Relaxed structures: Sn6O

In Sn6O, every O atom was replaced by C, N or S. Each began in the structure of Sn6O, and the atoms and the lattice relaxed within its symmetry.

Sn6O (P-31c), unstable to distortion according to a learned potential, relaxed in rev-vdW-DF2 (VASP):
{"group": "P-31c", "cell": {"a": 5.959, "c": 10.937}, "sites": [["O", "2d", "1/3", "2/3", 0.75], ["Sn", "12i", 0.0218, 0.3375, 0.3753]]}

Sn6C (P-31c), unstable to distortion according to a learned potential, relaxed in rev-vdW-DF2 (VASP):
{"group": "P-31c", "cell": {"a": 5.94, "c": 10.921}, "sites": [["C", "2d", "1/3", "2/3", 0.75], ["Sn", "12i", 0.0153, 0.3406, 0.376]]}

Sn6C (P-31c), held on the lattice of Sn6O, relaxed in rev-vdW-DF2 (VASP):
{"group": "P-31c", "cell": {"a": 5.959, "c": 10.936}, "sites": [["C", "2d", "1/3", "2/3", 0.75], ["Sn", "12i", 0.0149, 0.3409, 0.3759]]}
